Orthorhombic Hf4NbMo from first principles

Hf4NbMo was derived from Ta5Mo (Cmmm) by replacing Ta by Hf, then replacing 20% of the Hf by Nb in an ordered pattern.

r2SCAN: meta-GGA DFT, gave the structure
HSE06: hybrid DFT, relaxed for itself
PBEsol: plane-wave DFT, relaxed for itself
SevenNet-0: machine-learned potential, relaxed for itself

Computing times, on virtual CPUs of a shared AMD EPYC server
Method | k-points | One run
r2SCAN | 8×8×11 | 1.9 min on 1 CPU
PBEsol | 8×8×11 | 87 s on 1 CPU
r2SCAN+D3(BJ)-ATM | 8×8×11 | 72 s on 1 CPU
HSE06 | 7×7×9 | 48 s on 8 CPUs
SevenNet-0 | n/a | under 1 s on 1 CPU
PBEsol+DMFT (w2dynamics) | 10×8×8 | not given
One run is the wall time to compute the 6-atom cell from scratch, at fixed geometry with those k-points, plus any analysis of its bands, orbitals and charges, which differs between methods. DMFT's k-points and times are for primitive cells, which can have fewer atoms, and one run covers its bands and all the iterations of its loop.

HSE06 tends to make a metal's bands too wide and its moments too large, so a GGA is often nearer to measurement. The density of states is a broadened average over interpolated bands, and can be 20% or more from the value at the Fermi level itself.

Property | Method and value
Formation energy (eV/atom) | r2SCAN gives 0.073, HSE06 gives 0.104, PBEsol gives 0.068, SevenNet-0 gives 0.017
Volume per atom (Å³) | r2SCAN gives 20.30, HSE06 gives 20.50, PBEsol gives 19.64, SevenNet-0 gives 20.05
Bulk modulus (GPa) | PBEsol gives 132
Density of states within 0.4 eV of E_F (states/eV per atom) | r2SCAN gives 1.03, HSE06 gives 0.76, PBEsol gives 1.16
Shear modulus (GPa) | PBEsol gives 50
Debye temperature from elasticity (K) | PBEsol gives 246

It has no band gap in r2SCAN, and the states at the Fermi level are mainly Hf d. It has none in HSE06 either. Dynamical mean-field theory (PBEsol+DMFT in w2dynamics; U = 3.2 eV and J = 0.53 eV on Mo d; U = 3 eV and J = 0.48 eV on Nb d) describes the paramagnet at 600 K. Such results depend on U and J. The paramagnet is a Fermi liquid. It has a mass enhancement of 1.0 and no large unscreened d moment.

At 0 K, r2SCAN finds no imaginary vibration at the zone centre, though SevenNet-0 finds almost no stiffness against one strain. In r2SCAN it is unstable against its elements.

The crystal is orthorhombic (Cmmm). Its primitive cell in POSCAR format:
Hf4NbMo
1.0
2.4433 -7.431 0
2.4433 7.431 0
0 0 3.3543
Mo Nb Hf
1 1 4
Direct
0.5 0.5 0.5
0 0 0
0.6425 0.3575 0
0.3575 0.6425 0
0.8255 0.1745 0.5
0.1745 0.8255 0.5